Relaxed structures: SrCaRu2O6

In SrCaRu2O6, every Ru atom was replaced by Hf or Ta. Each began in the structure of SrCaRu2O6, and the atoms and the lattice relaxed within its symmetry.

SrCaHf2O6 (I-42m), unstable to distortion according to a learned potential, relaxed in PBE (VASP):
{"group": "I-42m", "cell": {"a": 5.71, "c": 8.281}, "sites": [["Ca", "2b", 0, 0, 0.5], ["Hf", "4d", 0, 0.5, 0.25], ["O", "4c", 0, 0.5, 0], ["O", "8i", 0.1862, 0.1862, 0.2616], ["Sr", "2a", 0, 0, 0]]}

SrCaTa2O6 (I-42m), unstable to distortion according to a learned potential, relaxed in PBE (VASP):
{"group": "I-42m", "cell": {"a": 5.667, "c": 8.13}, "sites": [["Ca", "2b", 0, 0, 0.5], ["O", "4c", 0, 0.5, 0], ["O", "8i", 0.2049, 0.2049, 0.2559], ["Sr", "2a", 0, 0, 0], ["Ta", "4d", 0, 0.5, 0.25]]}

SrCaTa2O6 (I-42m), held on the lattice of SrCaRu2O6, relaxed in PBE (VASP):
{"group": "I-42m", "cell": {"a": 5.494, "c": 8.003}, "sites": [["Ca", "2b", 0, 0, 0.5], ["O", "4c", 0, 0.5, 0], ["O", "8i", 0.1925, 0.1925, 0.2578], ["Sr", "2a", 0, 0, 0], ["Ta", "4d", 0, 0.5, 0.25]]}
